Relaxed structures: WO3

In WO3, one W atom in 8 was replaced by Fe or Au. All runs used one cell of 32 atoms, in which the atoms and the lattice relaxed.

WO3 (P-421m), relaxed in r2SCAN+rVV10:
{"group": "P-42_1m", "cell": {"a": 7.551, "c": 3.886}, "sites": [["O", "4e", 0.2438, 0.7438, 0.4888], ["O", "8f", 0.0061, 0.2509, 0.9951], ["W", "4e", 0.2308, 0.7308, 0.9404]]}

Fe substituting for W in WO3 (P-421m), 1 in 8, spin-polarized, relaxed in PBEsol:
32
Lattice="0 0 -7.756 -7.4901 -0.002 -3.878 0.002 7.4901 3.878" pbc="T T T"
W -5.7 1.954 -7.964
O -7.449 5.599 -7.806
O -5.594 0.005 -7.681
O -3.752 1.848 -7.681
O -5.599 3.769 -7.697
W -5.544 5.783 -7.551
W -1.887 1.799 -7.548
O -1.864 1.838 -5.77
O -5.584 5.691 -5.778
O -5.656 1.91 -5.685
W -1.788 5.534 -4.158
Fe -5.708 1.962 -4.016
O -5.632 0.085 -3.867
O -7.476 1.886 -3.872
O -3.831 1.886 -3.867
O -5.633 3.73 -3.872
O -1.855 3.705 -3.928
O -7.463 5.611 -3.924
O -3.703 5.585 -3.906
O -1.839 7.449 -3.906
O -0.025 1.855 -3.819
W -2.039 1.8 -3.673
W -5.543 5.631 -3.67
O -5.656 1.91 -1.959
O -1.836 5.582 -2.039
O -1.947 1.84 -1.9
O -5.582 5.608 -1.892
W -1.802 5.548 -0.28
O -1.867 3.719 -0.046
O -3.715 5.634 -0.03
O -1.888 7.461 -0.03
O -1.842 5.588 1.841

Au substituting for W in WO3 (P-421m), 1 in 8, spin-polarized, relaxed in r2SCAN:
32
Lattice="-0.0004 0.0004 -7.6987 -7.5864 -0.0008 -3.8498 0.0011 7.5861 3.8489" pbc="T T T"
O -5.716 1.923 -9.578
O -5.693 0.004 -7.693
O -3.797 1.9 -7.693
W -5.749 1.956 -7.707
O -5.694 3.837 -7.696
O -7.572 5.681 -7.741
W -1.916 1.78 -7.52
W -5.574 5.774 -7.523
O -5.719 1.926 -5.828
O -5.676 5.719 -5.754
O -1.937 1.881 -5.747
W -1.783 5.576 -4.087
O -5.72 0 -3.851
Au -5.733 1.94 -3.853
O -3.794 1.926 -3.851
O -1.888 3.779 -3.891
O -7.579 5.712 -3.891
O -3.764 5.713 -3.858
O -1.92 7.557 -3.858
O -0.044 1.901 -3.847
O -5.715 3.87 -3.849
W -1.981 1.781 -3.673
W -5.573 5.708 -3.671
O -1.887 5.681 -1.995
O -1.926 1.883 -1.905
O -5.674 5.729 -1.898
W -1.783 5.577 -0.237
O -0.077 1.922 0.001
O -1.919 3.786 -0.041
O -3.772 5.703 -0.006
O -1.91 7.566 -0.006
O -1.887 5.681 1.855

Au substituting for W in WO3 (P-421m), 1 in 8, spin-polarized, relaxed in PBEsol:
32
Lattice="0 0 -7.6691 -7.5907 -0.0015 -3.8346 0.0015 7.5907 3.8346" pbc="T T T"
O -5.717 1.92 -9.536
O -5.697 0 -7.659
W -5.737 1.941 -7.669
O -3.797 1.901 -7.659
O -5.696 3.838 -7.663
O -7.579 5.686 -7.709
W -1.909 1.795 -7.516
W -5.591 5.761 -7.518
O -5.723 1.927 -5.796
O -1.937 1.891 -5.724
O -5.687 5.714 -5.728
W -1.798 5.594 -4.052
O -1.892 3.784 -3.874
O -7.583 5.709 -3.875
Au -5.728 1.932 -3.831
O -3.793 1.919 -3.827
O -0.043 1.902 -3.828
O -5.71 3.862 -3.823
O -3.768 5.714 -3.849
O -1.918 7.564 -3.848
W -1.967 1.796 -3.683
W -5.59 5.704 -3.682
O -1.895 5.691 -1.991
O -1.919 1.892 -1.893
O -5.686 5.731 -1.889
W -1.797 5.593 -0.218
O -0.067 1.915 0.012
O -1.915 3.788 -0.04
O -3.775 5.701 -0.012
O -5.713 7.587 0.008
O -1.905 7.571 -0.012
O -1.895 5.691 1.843

Au substituting for W in WO3 (P-421m), 1 in 8, spin-polarized, relaxed in r2SCAN+rVV10:
32
Lattice="-0.0001 0.0001 -7.679 -7.573 -0.0009 -3.8396 0.001 7.573 3.8394" pbc="T T T"
O -5.708 1.921 -9.554
O -5.682 0.004 -7.672
O -3.791 1.895 -7.672
W -5.739 1.952 -7.686
O -5.683 3.831 -7.675
O -7.555 5.671 -7.722
W -1.912 1.778 -7.503
W -5.564 5.764 -7.505
O -5.709 1.922 -5.809
O -1.935 1.879 -5.727
O -5.667 5.709 -5.734
W -1.78 5.566 -4.077
O -1.884 3.769 -3.882
O -7.562 5.703 -3.881
O -5.71 0.003 -3.837
Au -5.724 1.937 -3.842
O -3.79 1.923 -3.837
O -0.045 1.897 -3.835
O -5.705 3.862 -3.836
O -3.754 5.702 -3.849
O -1.915 7.541 -3.849
W -1.978 1.778 -3.665
W -5.564 5.698 -3.663
O -1.884 5.671 -1.996
O -1.923 1.881 -1.895
O -5.665 5.721 -1.888
W -1.781 5.568 -0.238
O -0.076 1.919 0.003
O -1.917 3.776 -0.042
O -3.763 5.694 -0.008
O -1.907 7.55 -0.008
O -1.884 5.671 1.843
